Monoclinic In2Ga2AlAs4P from first principles

In2Ga2AlAs4P was built from In2Ga2AlP5 (Cm; itself made from InP by substitution) by replacing 80% of the P by As in an ordered pattern.

How was it computed?
VASP relaxed the cell in PBEsol, with PBE PAW potentials (Al, P, Ga_d, As, In_d), a 450 eV cutoff, Gaussian smearing of 0.02 eV. That geometry also served for the hybrid HSE06@PBE (GPAW).

Computing times, on virtual CPUs of a shared server
Method | k-points | One run
PBEsol (VASP) | 7×7×7 | not given
HSE06@PBE (GPAW) | 4×4×4 | 12 min on 6 CPUs
One run is the wall time to compute the 10-atom cell from scratch, at fixed geometry with those k-points, plus any analysis of its bands, orbitals and charges, which differs between methods.

The formation energy's elemental references include orthorhombic P.

Where are the atoms?
The crystal is monoclinic (Cm). Its primitive cell in JSON:
{"lattice_angstrom": [[0.0, -4.0847, 0.0], [6.7803, 2.0423, -0.0032], [1.845, 2.0423, 8.7451]], "species": ["Al", "As", "As", "As", "As", "P", "Ga", "Ga", "In", "In"], "fractional": [[0.8001, 0.3988, 0.2014], [0.2154, 0.8567, 0.5742], [0.6046, 0.0609, 0.1484], [0.3925, 0.4363, 0.3486], [0.7892, 0.6292, 0.9492], [0.9994, 0.2669, 0.7319], [0.4065, 0.2102, 0.6027], [0.1942, 0.5852, 0.8033], [0.9943, 0.006, 0.9825], [0.6038, 0.7998, 0.4078]]}

What is known of its stability?
At 0 K, the machine-learned potential SevenNet-l3i5 finds no imaginary vibration in a supercell of 80 atoms. Its PBEsol energy of mixing from In2Ga2AlP5 and In2Ga2AlAs5 in the Cm structure is +7 meV/atom.

What does the calculation predict?
Property | Method and value
Band gap (eV) | PBEsol gives 0.42, HSE06@PBE gives 1.19
Formation energy (eV/atom) | PBEsol gives −0.285
Volume per atom (Å³) | PBEsol gives 24.22

In PBEsol the gap is direct; the valence edge is mainly As p.